Relaxed structures: Pb4SeTe3

Biaxial strain was applied to Pb4SeTe3 in the (110) plane. Positive strain is tensile. Indices refer to the conventional cell of the ordered crystal (P4/mmm). On the cubic axes of the simpler crystal in which Se and Te aren't told apart, (110) is of the type {100}. The atoms and the rest of the lattice relaxed, so that the only stress is the imposed one.

Pb4SeTe3 (P4/mmm), relaxed in HSE06 (our DFT code):
{"group": "P4/mmm", "cell": {"a": 4.553, "c": 12.883}, "sites": [["Pb", "1a", 0, 0, 0], ["Pb", "1b", 0, 0, 0.5], ["Pb", "2h", 0.5, 0.5, 0.2583], ["Se", "1d", 0.5, 0.5, 0.5], ["Te", "1c", 0.5, 0.5, 0], ["Te", "2g", 0, 0, 0.251]]}

Pb4SeTe3 (P4/mmm), relaxed in r2SCAN+rVV10 (VASP):
{"group": "P4/mmm", "cell": {"a": 4.533, "c": 12.823}, "sites": [["Pb", "1a", 0, 0, 0], ["Pb", "1b", 0, 0, 0.5], ["Pb", "2h", 0.5, 0.5, 0.2585], ["Se", "1d", 0.5, 0.5, 0.5], ["Te", "1c", 0.5, 0.5, 0], ["Te", "2g", 0, 0, 0.251]]}

Pb4SeTe3 (P4/mmm), -3% biaxial strain in the (110) plane, relaxed in HSE06 (our DFT code):
{"group": "Cmmm", "cell": {"a": 6.246, "b": 6.462, "c": 12.496}, "sites": [["Pb", "2a", 0, 0, 0], ["Pb", "2d", 0, 0, 0.5], ["Pb", "4l", 0, 0.5, 0.2579], ["Se", "2c", 0, 0.5, 0.5], ["Te", "2b", 0, 0.5, 0], ["Te", "4k", 0, 0, 0.2505]]}

Pb4SeTe3 (P4/mmm), -3% biaxial strain in the (110) plane, relaxed in PBEsol (our DFT code):
{"group": "Cmmm", "cell": {"a": 6.174, "b": 6.382, "c": 12.356}, "sites": [["Pb", "2a", 0, 0, 0], ["Pb", "2d", 0, 0, 0.5], ["Pb", "4l", 0, 0.5, 0.2578], ["Se", "2c", 0, 0.5, 0.5], ["Te", "2b", 0, 0.5, 0], ["Te", "4k", 0, 0, 0.2503]]}

Pb4SeTe3 (P4/mmm), -3% biaxial strain in the (110) plane, relaxed in r2SCAN (our DFT code):
{"group": "Cmmm", "cell": {"a": 6.26, "b": 6.479, "c": 12.525}, "sites": [["Pb", "2a", 0, 0, 0], ["Pb", "2d", 0, 0, 0.5], ["Pb", "4l", 0, 0.5, 0.258], ["Se", "2c", 0, 0.5, 0.5], ["Te", "2b", 0, 0.5, 0], ["Te", "4k", 0, 0, 0.2507]]}

Pb4SeTe3 (P4/mmm), -3% biaxial strain in the (110) plane, relaxed in r2SCAN+rVV10 (VASP):
{"group": "Cmmm", "cell": {"a": 6.218, "b": 6.431, "c": 12.435}, "sites": [["Pb", "2a", 0, 0, 0], ["Pb", "2d", 0, 0, 0.5], ["Pb", "4l", 0, 0.5, 0.2581], ["Se", "2c", 0, 0.5, 0.5], ["Te", "2b", 0, 0.5, 0], ["Te", "4k", 0, 0, 0.2505]]}

Pb4SeTe3 (P4/mmm), -1.5% biaxial strain in the (110) plane, relaxed in HSE06 (our DFT code):
{"group": "Cmmm", "cell": {"a": 6.343, "b": 6.451, "c": 12.689}, "sites": [["Pb", "2a", 0, 0, 0], ["Pb", "2d", 0, 0, 0.5], ["Pb", "4l", 0, 0.5, 0.2581], ["Se", "2c", 0, 0.5, 0.5], ["Te", "2b", 0, 0.5, 0], ["Te", "4k", 0, 0, 0.2507]]}

Pb4SeTe3 (P4/mmm), -1.5% biaxial strain in the (110) plane, relaxed in PBEsol (our DFT code):
{"group": "Cmmm", "cell": {"a": 6.269, "b": 6.374, "c": 12.547}, "sites": [["Pb", "2a", 0, 0, 0], ["Pb", "2d", 0, 0, 0.5], ["Pb", "4l", 0, 0.5, 0.2579], ["Se", "2c", 0, 0.5, 0.5], ["Te", "2b", 0, 0.5, 0], ["Te", "4k", 0, 0, 0.2504]]}

Pb4SeTe3 (P4/mmm), -1.5% biaxial strain in the (110) plane, relaxed in r2SCAN (our DFT code):
{"group": "Cmmm", "cell": {"a": 6.357, "b": 6.466, "c": 12.719}, "sites": [["Pb", "2a", 0, 0, 0], ["Pb", "2d", 0, 0, 0.5], ["Pb", "4l", 0, 0.5, 0.2582], ["Se", "2c", 0, 0.5, 0.5], ["Te", "2b", 0, 0.5, 0], ["Te", "4k", 0, 0, 0.2509]]}

Pb4SeTe3 (P4/mmm), -1.5% biaxial strain in the (110) plane, relaxed in r2SCAN+rVV10 (VASP):
{"group": "Cmmm", "cell": {"a": 6.314, "b": 6.421, "c": 12.627}, "sites": [["Pb", "2a", 0, 0, 0], ["Pb", "2d", 0, 0, 0.5], ["Pb", "4l", 0, 0.5, 0.2583], ["Se", "2c", 0, 0.5, 0.5], ["Te", "2b", 0, 0.5, 0], ["Te", "4k", 0, 0, 0.2507]]}

Pb4SeTe3 (P4/mmm), +1.5% biaxial strain in the (110) plane, relaxed in HSE06 (our DFT code):
{"group": "Cmmm", "cell": {"a": 6.426, "b": 6.536, "c": 13.076}, "sites": [["Pb", "2a", 0, 0, 0], ["Pb", "2d", 0, 0, 0.5], ["Pb", "4l", 0, 0.5, 0.2588], ["Se", "2c", 0, 0.5, 0.5], ["Te", "2b", 0, 0.5, 0], ["Te", "4k", 0, 0, 0.2514]]}

Pb4SeTe3 (P4/mmm), +1.5% biaxial strain in the (110) plane, relaxed in PBEsol (our DFT code):
{"group": "Cmmm", "cell": {"a": 6.355, "b": 6.46, "c": 12.929}, "sites": [["Pb", "2a", 0, 0, 0], ["Pb", "2d", 0, 0, 0.5], ["Pb", "4l", 0, 0.5, 0.2585], ["Se", "2c", 0, 0.5, 0.5], ["Te", "2b", 0, 0.5, 0], ["Te", "4k", 0, 0, 0.2509]]}

Pb4SeTe3 (P4/mmm), +1.5% biaxial strain in the (110) plane, relaxed in r2SCAN (our DFT code):
{"group": "Cmmm", "cell": {"a": 6.44, "b": 6.551, "c": 13.106}, "sites": [["Pb", "2a", 0, 0, 0], ["Pb", "2d", 0, 0, 0.5], ["Pb", "4l", 0, 0.5, 0.259], ["Se", "2c", 0, 0.5, 0.5], ["Te", "2b", 0, 0.5, 0], ["Te", "4k", 0, 0, 0.2516]]}

Pb4SeTe3 (P4/mmm), +1.5% biaxial strain in the (110) plane, relaxed in r2SCAN+rVV10 (VASP):
{"group": "Cmmm", "cell": {"a": 6.399, "b": 6.507, "c": 13.012}, "sites": [["Pb", "2a", 0, 0, 0], ["Pb", "2d", 0, 0, 0.5], ["Pb", "4l", 0, 0.5, 0.2589], ["Se", "2c", 0, 0.5, 0.5], ["Te", "2b", 0, 0.5, 0], ["Te", "4k", 0, 0, 0.2513]]}

Pb4SeTe3 (P4/mmm), +3% biaxial strain in the (110) plane, relaxed in HSE06 (our DFT code):
{"group": "Cmmm", "cell": {"a": 6.413, "b": 6.632, "c": 13.269}, "sites": [["Pb", "2a", 0, 0, 0], ["Pb", "2d", 0, 0, 0.5], ["Pb", "4l", 0, 0.5, 0.2594], ["Se", "2c", 0, 0.5, 0.5], ["Te", "2b", 0, 0.5, 0], ["Te", "4k", 0, 0, 0.2519]]}

Pb4SeTe3 (P4/mmm), +3% biaxial strain in the (110) plane, relaxed in PBEsol (our DFT code):
{"group": "Cmmm", "cell": {"a": 6.345, "b": 6.556, "c": 13.12}, "sites": [["Pb", "2a", 0, 0, 0], ["Pb", "2d", 0, 0, 0.5], ["Pb", "4l", 0, 0.5, 0.259], ["Se", "2c", 0, 0.5, 0.5], ["Te", "2b", 0, 0.5, 0], ["Te", "4k", 0, 0, 0.2513]]}

Pb4SeTe3 (P4/mmm), +3% biaxial strain in the (110) plane, relaxed in r2SCAN (our DFT code):
{"group": "Cmmm", "cell": {"a": 6.426, "b": 6.647, "c": 13.3}, "sites": [["Pb", "2a", 0, 0, 0], ["Pb", "2d", 0, 0, 0.5], ["Pb", "4l", 0, 0.5, 0.2597], ["Se", "2c", 0, 0.5, 0.5], ["Te", "2b", 0, 0.5, 0], ["Te", "4k", 0, 0, 0.2521]]}

Pb4SeTe3 (P4/mmm), +3% biaxial strain in the (110) plane, relaxed in r2SCAN+rVV10 (VASP):
{"group": "Cmmm", "cell": {"a": 6.387, "b": 6.603, "c": 13.204}, "sites": [["Pb", "2a", 0, 0, 0], ["Pb", "2d", 0, 0, 0.5], ["Pb", "4l", 0, 0.5, 0.2595], ["Se", "2c", 0, 0.5, 0.5], ["Te", "2b", 0, 0.5, 0], ["Te", "4k", 0, 0, 0.2517]]}

Pb4SeTe3 (P4/mmm), +3% biaxial strain in the (110) plane, other dimensions held, relaxed in HSE06 (our DFT code):
{"group": "Cmmm", "cell": {"a": 6.439, "b": 6.632, "c": 13.269}, "sites": [["Pb", "2a", 0, 0, 0], ["Pb", "2d", 0, 0, 0.5], ["Pb", "4l", 0, 0.5, 0.2594], ["Se", "2c", 0, 0.5, 0.5], ["Te", "2b", 0, 0.5, 0], ["Te", "4k", 0, 0, 0.2519]]}

Pb4SeTe3 (P4/mmm), +3% biaxial strain in the (110) plane, other dimensions held, relaxed in PBEsol (our DFT code):
{"group": "Cmmm", "cell": {"a": 6.365, "b": 6.556, "c": 13.12}, "sites": [["Pb", "2a", 0, 0, 0], ["Pb", "2d", 0, 0, 0.5], ["Pb", "4l", 0, 0.5, 0.259], ["Se", "2c", 0, 0.5, 0.5], ["Te", "2b", 0, 0.5, 0], ["Te", "4k", 0, 0, 0.2513]]}

Pb4SeTe3 (P4/mmm), +3% biaxial strain in the (110) plane, other dimensions held, relaxed in r2SCAN (our DFT code):
{"group": "Cmmm", "cell": {"a": 6.454, "b": 6.647, "c": 13.3}, "sites": [["Pb", "2a", 0, 0, 0], ["Pb", "2d", 0, 0, 0.5], ["Pb", "4l", 0, 0.5, 0.2597], ["Se", "2c", 0, 0.5, 0.5], ["Te", "2b", 0, 0.5, 0], ["Te", "4k", 0, 0, 0.2522]]}

Pb4SeTe3 (P4/mmm), +3% biaxial strain in the (110) plane, other dimensions held, relaxed in r2SCAN+rVV10 (VASP):
{"group": "Cmmm", "cell": {"a": 6.41, "b": 6.603, "c": 13.204}, "sites": [["Pb", "2a", 0, 0, 0], ["Pb", "2d", 0, 0, 0.5], ["Pb", "4l", 0, 0.5, 0.2595], ["Se", "2c", 0, 0.5, 0.5], ["Te", "2b", 0, 0.5, 0], ["Te", "4k", 0, 0, 0.2518]]}
